Relaxed structures: BaOsF6

Films of BaOsF6 with (11-20) faces were cut to different thicknesses. Each has the bulk's composition, and bare surfaces. The in-plane lattice was held at the bulk's, and all atoms relaxed.

BaOsF6 (R-3), spin-polarized, relaxed in PBEsol:
{"group": "R-3", "cell": {"a": 7.455, "c": 7.156}, "sites": [["Ba", "3a", 0, 0, 0], ["F", "18f", 0.0837, 0.847, 0.6645], ["Os", "3b", 0, 0, 0.5]]}

The (11-20) surface of BaOsF6 (R-3), 3.7 Å film, spin-polarized, relaxed in r2SCAN:
8
Lattice="4.9184 0.0082 0 -1.4422 6.2658 0 0 0 15.9052" pbc="T T F"
F 3.544 0.976 6.622
F -0.145 5.494 6.655
F 1.947 4.517 7.887
Os 2.459 0.004 7.953
F 1.53 1.757 8.018
Ba -0.721 3.133 7.953
F 3.621 0.78 9.251
F -0.068 5.298 9.283

The (11-20) surface of BaOsF6 (R-3), 3.7 Å film, spin-polarized, relaxed in PBEsol:
8
Lattice="4.9209 0.0002 0 -1.453 6.2586 0 0 0 15.9052" pbc="T T F"
F 3.529 0.994 6.631
F -0.1 5.431 6.637
F 1.992 4.539 7.922
Os 2.46 0 7.953
F 1.476 1.719 7.983
Ba -0.726 3.129 7.953
F 3.568 0.828 9.268
F -0.061 5.264 9.274

The (11-20) surface of BaOsF6 (R-3), 7.5 Å film, spin-polarized, relaxed in r2SCAN:
16
Lattice="4.9184 0.0082 0 -1.4422 6.2658 0 0 0 19.6328" pbc="T T F"
F 0.047 5.551 6.472
F 3.885 0.861 6.787
F 1.686 1.93 7.586
Os 2.44 0.126 7.865
Ba -0.684 3.214 8.102
F 1.8 4.604 8.168
F -0.435 5.715 9.084
F 3.394 0.881 9.37
F 0.803 2.261 10.263
F 3.19 3.692 10.549
F 0.955 4.803 11.465
Ba 3.439 6.193 11.531
Os 1.757 3.016 11.768
F 2.511 1.211 12.046
F 0.312 2.28 12.846
F 2.708 3.856 13.161

The (11-20) surface of BaOsF6 (R-3), 7.5 Å film, spin-polarized, relaxed in PBEsol:
16
Lattice="4.9209 0.0002 0 -1.453 6.2586 0 0 0 19.6328" pbc="T T F"
F -0.122 5.604 6.518
F 3.713 0.968 6.647
F 1.607 1.904 7.747
Os 2.433 0.118 7.837
F 1.835 4.598 7.937
Ba -0.731 3.212 8.096
F -0.275 5.6 9.181
F 3.54 0.805 9.267
F 0.654 2.325 10.366
F 3.016 3.789 10.452
Ba 3.472 6.176 11.537
F 0.906 4.79 11.696
Os 1.761 3.012 11.796
F 2.588 1.226 11.886
F 0.481 2.161 12.986
F 2.863 3.784 13.115

The (11-20) surface of BaOsF6 (R-3), 11.2 Å film, spin-polarized, relaxed in r2SCAN:
24
Lattice="4.9184 0.0082 0 -1.4422 6.2658 0 0 0 23.3605" pbc="T T F"
F 3.448 1.114 6.567
F -0.397 5.816 6.823
F 1.799 4.594 7.593
Os 2.464 0.12 7.93
Ba -0.739 3.253 8.074
F 1.673 1.904 8.248
F 3.904 0.625 9.109
F 0.064 5.461 9.418
F 2.724 4.025 10.227
F 0.203 2.616 10.589
F 2.497 1.403 11.34
Ba 0 0 11.68
Os 1.738 3.137 11.68
F 0.98 4.871 12.02
F 3.273 3.658 12.772
F 0.752 2.249 13.133
F 3.413 0.813 13.942
F -0.427 5.649 14.251
F 1.804 4.37 15.112
Ba 4.216 3.021 15.287
Os 1.012 6.154 15.431
F 1.677 1.68 15.768
F 3.874 0.458 16.537
F 0.028 5.16 16.793

The (11-20) surface of BaOsF6 (R-3), 11.2 Å film, spin-polarized, relaxed in PBEsol:
24
Lattice="4.9209 0.0002 0 -1.453 6.2586 0 0 0 23.3605" pbc="T T F"
F 3.569 1.033 6.549
F -0.272 5.702 6.624
F 1.844 4.582 7.676
Os 2.462 0.098 7.844
F 1.631 1.872 8.006
Ba -0.74 3.217 8.083
F 3.757 0.673 9.146
F -0.067 5.508 9.275
F 2.854 3.945 10.274
F 0.331 2.503 10.461
F 2.537 1.378 11.513
Ba 0 0 11.68
Os 1.734 3.129 11.68
F 0.931 4.881 11.847
F 3.137 3.756 12.899
F 0.614 2.314 13.086
F 3.535 0.751 14.085
F -0.289 5.586 14.214
Ba 4.208 3.042 15.277
F 1.837 4.387 15.355
Os 1.006 6.16 15.517
F 1.624 1.677 15.685
F 3.74 0.557 16.737
F -0.101 5.226 16.811
